Relaxed structures: NbN

In NbN, one Nb atom in 18 was replaced by Zr or Ta. All runs used one cell of 36 atoms, in which the atoms and the lattice relaxed.

Zr substituting for Nb in NbN (P63/mmc), 1 in 18, relaxed in PBE (Quantum ESPRESSO):
{"group": "R3m", "cell": {"a": 8.978, "c": 16.68}, "sites": [["N", "9b", 0.2199, 0.4398, 0.6099], ["N", "9b", 0.2202, 0.4403, 0.7793], ["N", "9b", 0.2214, 0.1107, 0.6109], ["N", "9b", 0.2215, 0.1108, 0.7779], ["N", "9b", 0.2216, 0.1108, 0.2777], ["N", "9b", 0.2219, 0.1109, 0.4444], ["Nb", "3a", 0, 0, 0.361], ["Nb", "3a", 0, 0, 0.6944], ["Nb", "9b", 0.111, 0.2219, 0.8615], ["Nb", "9b", 0.111, 0.2219, 0.5275], ["Nb", "9b", 0.1111, 0.5555, 0.8611], ["Nb", "18c", 0.0003, 0.3353, 0.0278], ["Zr", "3a", 0, 0, 0.0279]]}
